Mg4CdZnAs4 (Pm)

The starting structure is that of Mg2ZnAs2 (P3m1), with half of the Zn replaced by Cd in one ordered arrangement.

How was it computed?
VASP relaxed the cell in PBEsol, with PBE PAW potentials (Mg, Zn, As, Cd), a 450 eV cutoff, Gaussian smearing of 0.1 eV. That geometry also served for the hybrid HSE06@PBE (GPAW) and r2SCAN (GPAW). A copy was also relaxed with the machine-learned potential MACE-MPA-0.

Computing times, on virtual CPUs of a shared server
Method | k-points | One run
PBEsol (VASP) | 4×7×4 | not given
r2SCAN (GPAW) | 4×7×4 | 5.6 min on 8 CPUs
HSE06@PBE (GPAW) | 3×4×2 | 3.2 min on 2 CPUs
MACE-MPA-0 | n/a | under 1 s on 1 CPU
One run is the wall time to compute the 10-atom cell from scratch, at fixed geometry with those k-points, plus any analysis of its bands, orbitals and charges, which differs between methods.

In PBEsol, the valence edge lies off the points of symmetry and was only roughly located, which at times puts the hole mass 10% or more off.

Where are the atoms?
The crystal is monoclinic (Pm). Its primitive cell in POSCAR format:
Mg4CdZnAs4
1.0
6.7321 0 0.0298
0 4.1924 0
0.0298 0 7.2974
Mg Zn As Cd
4 1 4 1
Direct
0.992 0.5 0.0002
0.6313 0.5 0.3332
0.996 0 0.4928
0.6333 0 0.8345
0.3788 0 0.1696
0.232 0.5 0.3178
0.7698 0 0.1671
0.2274 0 0.8562
0.7805 0.5 0.6638
0.359 0.5 0.6647

What does the calculation predict?
Property | Method and value
Band gap (eV) | PBEsol gives 0.48, HSE06@PBE gives 1.10, r2SCAN gives 1.02
Formation energy (eV/atom) | PBEsol gives −0.448, MACE-MPA-0 gives −0.444
Volume per atom (Å³) | PBEsol gives 20.60, MACE-MPA-0 gives 21.82
Bulk modulus (GPa) | MACE-MPA-0 gives 45
Harmonic-mean electron mass (m_e) | PBEsol gives 0.052
Harmonic-mean hole mass (m_e) | PBEsol gives 0.32
Highest TO phonon at Γ (cm⁻¹) | PBEsol gives 296, MACE-MPA-0 gives 256

In PBEsol the gap is nearly direct; the valence edge is mainly As p.

What is known of its stability?
At 0 K, PBEsol finds no imaginary vibration at the zone centre.